Relaxed structures: Au4InSn2

In Au4InSn2, one Au atom in 16 (next to 2 Au, 2 In and 3 Sn) was replaced by Ag or Pt. All runs used one cell of 28 atoms, in which the atoms and the lattice relaxed.

Au4InSn2 (Pbam), relaxed in r2SCAN:
{"group": "Pbam", "cell": {"a": 7.647, "b": 10.32, "c": 4.044}, "sites": [["Au", "4g", 0.116, 0.2623, 0], ["Au", "4h", 0.247, 0.9333, 0.5], ["In", "2a", 0, 0, 0], ["Sn", "4h", 0.1245, 0.6764, 0.5]]}

Au4InSn2 (Pbam), relaxed in PBEsol:
{"group": "Pbam", "cell": {"a": 7.461, "b": 10.273, "c": 4.044}, "sites": [["Au", "4g", 0.1258, 0.2596, 0], ["Au", "4h", 0.2448, 0.9304, 0.5], ["In", "2a", 0, 0, 0], ["Sn", "4h", 0.1189, 0.6725, 0.5]]}

Au4InSn2 (Pbam), relaxed in r2SCAN+D3(BJ):
{"group": "Pbam", "cell": {"a": 7.552, "b": 10.282, "c": 4.025}, "sites": [["Au", "4g", 0.1193, 0.2604, 0], ["Au", "4h", 0.2469, 0.9327, 0.5], ["In", "2a", 0, 0, 0], ["Sn", "4h", 0.1227, 0.6752, 0.5]]}

Au4InSn2 (Pbam), relaxed in HSE06:
{"group": "Pbam", "cell": {"a": 7.554, "b": 10.348, "c": 4.093}, "sites": [["Au", "4g", 0.1209, 0.2614, 0], ["Au", "4h", 0.2484, 0.9322, 0.5], ["In", "2a", 0, 0, 0], ["Sn", "4h", 0.1226, 0.6754, 0.5]]}

Au4InSn2 (Pbam), relaxed in HSEsol:
{"group": "Pbam", "cell": {"a": 7.275, "b": 10.196, "c": 4.134}, "sites": [["Au", "4g", 0.1306, 0.2625, 0], ["Au", "4h", 0.2427, 0.9317, 0.5], ["In", "2a", 0, 0, 0], ["Sn", "4h", 0.1164, 0.6734, 0.5]]}

Ag substituting for Au (next to 2 Au, 2 In and 3 Sn) in Au4InSn2 (Pbam), 1 in 16, relaxed in r2SCAN:
28
Lattice="-7.6586 -0.0075 -4.0213 7.6586 0.0075 -4.0213 -0.0124 -10.3681 0" pbc="T T T"
In -0.021 -10.366 -8.03
Au -1.944 -9.682 -6.032
Sn 2.835 -8.579 -6.032
Sn -0.989 -7.046 -6.032
Ag 1.936 -5.87 -6.032
Au -1.859 -4.487 -6.032
Sn 0.937 -3.33 -6.032
Sn -2.865 -1.847 -6.032
Au 1.889 -0.713 -6.032
In -3.791 -5.174 -4.094
In -0.021 -10.366 -4.034
Au -2.974 -7.892 -4.006
Au 4.685 -7.884 -4.036
Au -6.766 -7.66 -3.996
Au 0.893 -7.652 -4.046
Au -0.893 -2.701 -3.993
Au 6.765 -2.694 -4.049
Au -4.715 -2.49 -4.026
Au 2.944 -2.482 -4.016
In 3.867 -5.167 -3.949
Au -1.897 -9.658 -2.011
Sn 2.853 -8.546 -2.011
Sn -0.954 -6.996 -2.011
Au 1.91 -5.889 -2.011
Au -1.983 -4.493 -2.011
Sn 0.968 -3.361 -2.011
Sn -2.879 -1.805 -2.011
Au 1.884 -0.691 -2.011

Ag substituting for Au (next to 2 Au, 2 In and 3 Sn) in Au4InSn2 (Pbam), 1 in 16, relaxed in PBEsol:
28
Lattice="-7.4632 -0.0047 -4.0289 7.4632 0.0047 -4.0289 -0.0084 -10.309 0" pbc="T T T"
In -0.021 -10.298 -8.048
Au -1.878 -9.588 -6.043
Sn 2.81 -8.583 -6.043
Sn -0.909 -6.957 -6.043
Ag 1.946 -5.881 -6.043
Au -1.823 -4.427 -6.043
Sn 0.899 -3.38 -6.043
Sn -2.834 -1.791 -6.043
Au 1.812 -0.746 -6.043
Au 0.945 -7.628 -4.054
In -3.696 -5.139 -4.101
In -0.021 -10.298 -4.039
Au -2.831 -7.819 -4.018
Au 4.632 -7.815 -4.04
Au -6.518 -7.632 -4.004
In 3.767 -5.134 -3.957
Au -0.933 -2.658 -4.011
Au 6.53 -2.653 -4.046
Au -4.667 -2.494 -4.035
Au 2.796 -2.489 -4.023
Au -1.841 -9.574 -2.014
Sn 2.814 -8.541 -2.014
Sn -0.894 -6.92 -2.014
Au 1.876 -5.883 -2.014
Au -1.944 -4.436 -2.014
Sn 0.886 -3.387 -2.014
Sn -2.845 -1.759 -2.014
Au 1.816 -0.723 -2.014

Ag substituting for Au (next to 2 Au, 2 In and 3 Sn) in Au4InSn2 (Pbam), 1 in 16, relaxed in r2SCAN+D3(BJ):
28
Lattice="-7.5525 -0.0114 -4.0117 7.5525 0.0114 -4.0117 -0.0175 -10.3212 0" pbc="T T T"
In -0.026 -10.314 -8.012
Au -1.923 -9.631 -6.018
Sn 2.807 -8.559 -6.018
Sn -0.963 -7.001 -6.018
Ag 1.929 -5.855 -6.018
Au -1.831 -4.46 -6.018
Sn 0.919 -3.338 -6.018
Sn -2.843 -1.826 -6.018
Au 1.855 -0.72 -6.018
In -3.741 -5.151 -4.088
In -0.026 -10.314 -4.024
Au -2.916 -7.842 -3.997
Au 4.637 -7.83 -4.026
Au -6.65 -7.639 -3.985
Au 0.902 -7.628 -4.038
Au -0.906 -2.672 -3.988
Au 6.646 -2.66 -4.035
Au -4.676 -2.497 -4.017
Au 2.876 -2.485 -4.007
In 3.811 -5.14 -3.935
Au -1.878 -9.61 -2.006
Sn 2.819 -8.518 -2.006
Sn -0.931 -6.955 -2.006
Au 1.877 -5.864 -2.006
Au -1.961 -4.469 -2.006
Sn 0.927 -3.356 -2.006
Sn -2.855 -1.787 -2.006
Au 1.857 -0.695 -2.006

Ag substituting for Au (next to 2 Au, 2 In and 3 Sn) in Au4InSn2 (Pbam), 1 in 16, relaxed in HSE06:
28
Lattice="-7.5568 -0.0382 -4.0865 7.5568 0.0382 -4.0865 -0.0538 -10.3792 0" pbc="T T T"
In -0.017 0.001 -8.154
Au -1.985 -9.699 -6.13
Sn 2.78 -8.593 -6.13
Sn -0.979 -7.069 -6.13
Ag 1.922 -5.855 -6.13
Au -1.781 -4.487 -6.13
Sn 0.894 -3.311 -6.13
Sn -2.858 -1.864 -6.13
Au 1.866 -0.708 -6.13
In -3.738 -5.188 -4.221
Au -2.94 -7.907 -4.07
Au 4.617 -7.869 -4.103
Au -6.663 -7.703 -4.053
Au 0.894 -7.665 -4.119
Au 6.619 -2.663 -4.131
Au -4.702 -2.523 -4.09
Au 2.854 -2.485 -4.083
In -0.017 0.001 -4.105
In 3.818 -5.15 -3.951
Au -0.938 -2.702 -4.042
Au -1.915 -9.662 -2.043
Sn 2.795 -8.562 -2.043
Sn -0.954 -6.998 -2.043
Au 1.832 -5.91 -2.043
Au -2.007 -4.5 -2.043
Sn 0.922 -3.373 -2.043
Sn -2.875 -1.791 -2.043
Au 1.856 -0.696 -2.043

Ag substituting for Au (next to 2 Au, 2 In and 3 Sn) in Au4InSn2 (Pbam), 1 in 16, relaxed in HSEsol:
28
Lattice="-7.2804 -0.0334 -4.1176 7.2804 0.0334 -4.1176 -0.047 -10.2439 0" pbc="T T T"
In -0.068 -10.23 -8.217
Au -1.876 -9.548 -6.176
Sn 2.714 -8.528 -6.176
Sn -0.889 -6.945 -6.176
Ag 1.959 -5.814 -6.176
Au -1.74 -4.409 -6.176
Sn 0.872 -3.334 -6.176
Sn -2.786 -1.806 -6.176
Au 1.747 -0.728 -6.176
In -3.607 -5.113 -4.256
Au 0.93 -7.552 -4.155
In -0.068 -10.23 -4.136
Au -2.785 -7.802 -4.109
Au 4.495 -7.768 -4.126
Au -6.35 -7.585 -4.08
Au -0.953 -2.67 -4.086
Au 6.327 -2.636 -4.149
Au -4.589 -2.477 -4.126
Au 2.692 -2.444 -4.109
In 3.673 -5.079 -3.979
Au -1.815 -9.519 -2.059
Sn 2.714 -8.477 -2.059
Sn -0.897 -6.887 -2.059
Au 1.786 -5.845 -2.059
Au -1.974 -4.429 -2.059
Sn 0.835 -3.356 -2.059
Sn -2.795 -1.745 -2.059
Au 1.744 -0.703 -2.059

Pt substituting for Au (next to 2 Au, 2 In and 3 Sn) in Au4InSn2 (Pbam), 1 in 16, relaxed in r2SCAN:
28
Lattice="-7.5763 0.0715 -4.0712 7.5763 -0.0715 -4.0712 0.1123 -10.2475 0" pbc="T T T"
Au -1.669 -9.475 -6.107
Sn 2.961 -8.412 -6.107
Sn -0.765 -6.795 -6.107
Pt 1.899 -5.91 -6.107
Au -2.116 -4.458 -6.107
Sn 1.033 -3.421 -6.107
Sn -2.803 -1.73 -6.107
Au 1.892 -0.697 -6.107
In 3.733 -5.19 -4.217
Au 4.806 -7.854 -4.06
Au -2.77 -7.783 -4.083
Au -6.604 -7.485 -4.114
Au -0.86 -2.732 -4.148
Au -4.638 -2.361 -4.071
Au 2.939 -2.432 -4.071
In 0.015 -0.025 -4.056
Au 0.973 -7.557 -4.028
Au 6.716 -2.803 -3.994
In -3.843 -5.119 -3.925
Au -1.776 -9.556 -2.036
Sn 2.976 -8.438 -2.036
Sn -0.856 -6.924 -2.036
Au 2.02 -5.78 -2.036
Au -1.835 -4.426 -2.036
Sn 0.929 -3.311 -2.036
Sn -2.81 -1.818 -2.036
Au 1.898 -0.701 -2.036
In 0.015 -0.025 -0.015

Pt substituting for Au (next to 2 Au, 2 In and 3 Sn) in Au4InSn2 (Pbam), 1 in 16, relaxed in PBEsol:
28
Lattice="-7.2844 0.0547 -4.1732 7.2844 -0.0547 -4.1732 0.0867 -10.0925 0" pbc="T T T"
Au -1.58 -9.365 -6.26
Sn 2.933 -8.3 -6.26
Sn -0.693 -6.703 -6.26
Pt 1.881 -5.806 -6.26
Au -2.099 -4.41 -6.26
Sn 0.834 -3.386 -6.26
Sn -2.811 -1.708 -6.26
Au 1.748 -0.676 -6.26
In 3.598 -5.096 -4.312
Au -2.53 -7.67 -4.179
Au 4.755 -7.725 -4.168
Au -6.222 -7.373 -4.208
Au -0.985 -2.705 -4.23
Au 2.663 -2.385 -4.18
Au -4.621 -2.33 -4.167
In 0.009 -0.027 -4.152
Au 1.062 -7.427 -4.138
Au 6.3 -2.759 -4.116
In -3.687 -5.041 -4.034
Au -1.673 -9.412 -2.087
Sn 2.964 -8.317 -2.087
Sn -0.698 -6.801 -2.087
Au 2.029 -5.675 -2.087
Au -1.823 -4.372 -2.087
Sn 0.812 -3.272 -2.087
Sn -2.826 -1.77 -2.087
Au 1.778 -0.667 -2.087
In 0.009 -0.027 -0.021

Pt substituting for Au (next to 2 Au, 2 In and 3 Sn) in Au4InSn2 (Pbam), 1 in 16, relaxed in r2SCAN+D3(BJ):
28
Lattice="-7.4955 0.0659 -4.0436 7.4955 -0.0659 -4.0436 0.1039 -10.2188 0" pbc="T T T"
Au -1.663 -9.446 -6.065
Sn 2.931 -8.399 -6.065
Sn -0.768 -6.766 -6.065
Pt 1.875 -5.895 -6.065
Au -2.093 -4.433 -6.065
Sn 1.005 -3.421 -6.065
Sn -2.784 -1.711 -6.065
Au 1.875 -0.7 -6.065
In 3.693 -5.172 -4.184
Au -2.728 -7.739 -4.058
Au -6.524 -7.495 -4.08
Au -0.87 -2.707 -4.115
Au 4.767 -7.805 -4.029
Au 0.972 -7.561 -4.007
Au 6.625 -2.773 -3.972
Au -4.605 -2.38 -4.041
Au 2.89 -2.446 -4.047
In 0.013 -0.029 -4.026
In -3.803 -5.106 -3.903
Au -1.769 -9.519 -2.022
Sn 2.943 -8.424 -2.022
Sn -0.839 -6.893 -2.022
Au 1.986 -5.773 -2.022
Au -1.816 -4.411 -2.022
Sn 0.92 -3.309 -2.022
Sn -2.781 -1.801 -2.022
Au 1.886 -0.702 -2.022
In 0.013 -0.029 -0.017
